RuCo5Cu2 (P-6m2)

The starting structure is that of Co (P6_3/mmc), with 1/8 of the Co replaced by Ru and 1/4 of the Co replaced by Cu in one ordered arrangement.

How was it computed?
We optimised the atoms and lattice with plane-wave PBEsol in our DFT code, keeping the symmetry. We then ran r2SCAN (Quantum ESPRESSO) and the hybrid HSE06 (our DFT code) on the result. For comparison we relaxed it with the machine-learned potential PET-OMat-S.

Computing times, on virtual CPUs of a shared AMD EPYC server
Method | k-points | One run
PBEsol (our DFT code) | 19×19×3 | 88 s on 2 CPUs
r2SCAN (Quantum ESPRESSO) | 19×19×3 | not given
HSE06 (our DFT code) | 18×18×3 | 3.2 min on 16 CPUs
PET-OMat-S | n/a | under 1 s on 1 CPU
One run is the wall time to compute the 8-atom cell from scratch, at fixed geometry with those k-points, plus any analysis of its bands, orbitals and charges, which differs between methods.

HSE06 tends to make a metal's bands too wide and its moments too large, so a GGA is often nearer to measurement. The density of states is a broadened average over interpolated bands, and can be 20% or more from the value at the Fermi level itself. Bulk RuCo5Cu2 was computed with parallel spins. At its relaxed geometry under PBEsol, one antiparallel start ends within 15 meV per magnetic atom, so the true order is left open.

Where are the atoms?
The crystal is hexagonal (P-6m2). Its primitive cell in fractional coordinates:
a, b, c = 2.51, 2.51, 16.335 Å; α, β, γ = 90°, 90°, 120°
Co 0.3333 0.6667 0.8796
Co 0.6667 0.3333 0
Co 0.3333 0.6667 0.1204
Co 0.6667 0.3333 0.2379
Co 0.6667 0.3333 0.7621
Cu 0.3333 0.6667 0.3645
Cu 0.3333 0.6667 0.6355
Ru 0.6667 0.3333 0.5

What does the calculation predict?
Property | Method and value
Formation energy (eV/atom) | PBEsol gives 0.145, PET-OMat-S gives 0.130
Bulk modulus (GPa) | PBEsol gives 228, PET-OMat-S gives 187
Density of states within 0.4 eV of E_F (states/eV per atom) | PBEsol gives 1.01, r2SCAN gives 0.77, HSE06 gives 0.45
Shear modulus (GPa) | PBEsol gives 86, PET-OMat-S gives 78

What is known of its stability?
At 0 K, PBEsol finds no imaginary vibration at the zone centre. In PBEsol it is unstable against its elements.